Relaxed structures: Cr3Re4

Shear strain was applied to Cr3Re4 between [100] and [001]. The strain is the decrease of the right angle between them, in hundredths of a radian. Only the atoms relaxed in the strained cells.

Cr3Re4 (I4/mmm), +0.75% shear strain between [100] and [001], relaxed in r2SCAN (VASP):
{"group": "C2/m", "cell": {"a": 21.405, "b": 2.962, "c": 2.962, "beta": 97.53}, "sites": [["Cr", "2a", 0, 0, 0], ["Cr", "4i", 0.2194, 0.5, 0.7173], ["Re", "4i", 0.0692, 0.5, 0.5692], ["Re", "4i", 0.1483, 0, 0.1475]]}

Cr3Re4 (I4/mmm), +0.75% shear strain between [100] and [001], relaxed in PBEsol (VASP):
{"group": "C2/m", "cell": {"a": 21.489, "b": 2.941, "c": 2.941, "beta": 97.44}, "sites": [["Cr", "2a", 0, 0, 0], ["Cr", "4i", 0.2202, 0.5, 0.7184], ["Re", "4i", 0.0694, 0.5, 0.5698], ["Re", "4i", 0.1486, 0, 0.1479]]}

Cr3Re4 (I4/mmm), +1.5% shear strain between [100] and [001], relaxed in r2SCAN (VASP):
{"group": "C2/m", "cell": {"a": 21.384, "b": 2.962, "c": 2.962, "beta": 97.1}, "sites": [["Cr", "2a", 0, 0, 0], ["Cr", "4i", 0.2194, 0.5, 0.7151], ["Re", "4i", 0.0692, 0.5, 0.5692], ["Re", "4i", 0.1484, 0, 0.1468]]}

Cr3Re4 (I4/mmm), +1.5% shear strain between [100] and [001], relaxed in PBEsol (VASP):
{"group": "C2/m", "cell": {"a": 21.467, "b": 2.941, "c": 2.941, "beta": 97.01}, "sites": [["Cr", "2a", 0, 0, 0], ["Cr", "4i", 0.2203, 0.5, 0.7173], ["Re", "4i", 0.0694, 0.5, 0.5702], ["Re", "4i", 0.1486, 0, 0.1471]]}

Cr3Re4 (I4/mmm), +2.25% shear strain between [100] and [001], relaxed in r2SCAN (VASP):
{"group": "C2/m", "cell": {"a": 21.362, "b": 2.962, "c": 2.963, "beta": 96.68}, "sites": [["Cr", "2a", 0, 0, 0], ["Cr", "4i", 0.2194, 0.5, 0.7131], ["Re", "4i", 0.0692, 0.5, 0.5692], ["Re", "4i", 0.1484, 0, 0.1459]]}

Cr3Re4 (I4/mmm), +2.25% shear strain between [100] and [001], relaxed in PBEsol (VASP):
{"group": "C2/m", "cell": {"a": 21.446, "b": 2.941, "c": 2.941, "beta": 96.59}, "sites": [["Cr", "2a", 0, 0, 0], ["Cr", "4i", 0.2202, 0.5, 0.7147], ["Re", "4i", 0.0694, 0.5, 0.5703], ["Re", "4i", 0.1486, 0, 0.1464]]}
